Tetragonal CaLaTe2 from first principles

This crystal was modelled from CaLaSe2 (P4/mmm) by replacing Se by Te.

How was it computed?
We optimised the atoms and lattice with plane-wave r2SCAN in our DFT code, keeping the symmetry. For comparison we relaxed it with the hybrid HSE06 (our DFT code), PBEsol (our DFT code) and the machine-learned potential PET-OMAD-S.

Computing times, on virtual CPUs of a shared AMD EPYC server
Method | k-points | One run
r2SCAN (our DFT code) | 8×8×6 | 42 s on 1 CPU
r2SCAN (GPAW) | 8×8×6 | not given
PBEsol (our DFT code) | 8×8×6 | 36 s on 1 CPU
r2SCAN+SOC (our DFT code) | 8×8×6 | 89 s on 2 CPUs
MVS (VASP) | 8×8×6 | not given
HSE06 (our DFT code) | 8×8×6 | 99 s on 6 CPUs
HSE12 (our DFT code) | 8×8×6 | 1.8 min on 6 CPUs
PET-OMAD-S | n/a | under 1 s on 1 CPU
One run is the wall time to compute the 4-atom cell from scratch, at fixed geometry with those k-points, plus any analysis of its bands, orbitals and charges, which differs between methods.

HSE06 tends to make a metal's bands too wide and its moments too large, so a GGA is often nearer to measurement. The density of states is a broadened average over interpolated bands, and can be 20% or more from the value at the Fermi level itself.

Where are the atoms?
The crystal is tetragonal (P4/mmm). Its primitive cell in extended XYZ format, in Å:
4
Lattice="-4.553 0 0 0 -4.553 0 0 0 6.4542" pbc="T T T"
Ca 0 0 0
Te 0 0 3.227
Te -2.276 -2.276 0
La -2.276 -2.276 3.227

What is known of its stability?
At 0 K, PBEsol finds no imaginary vibration at the zone centre.

What does the calculation predict?
Formation energy (eV/atom): r2SCAN gives −1.848, HSE06 gives −1.793, PBEsol gives −1.603, PET-OMAD-S gives −1.514
Volume per atom (Å³): r2SCAN gives 33.45, HSE06 gives 33.08, PBEsol gives 31.96, PET-OMAD-S gives 31.95
Bulk modulus (GPa): PET-OMAD-S gives 49
Density of states within 0.4 eV of E_F (states/eV per atom): r2SCAN gives 0.42, HSE06 gives 0.32, PBEsol gives 0.43

It has no band gap in r2SCAN. It has none in HSE06 or HSE12 either.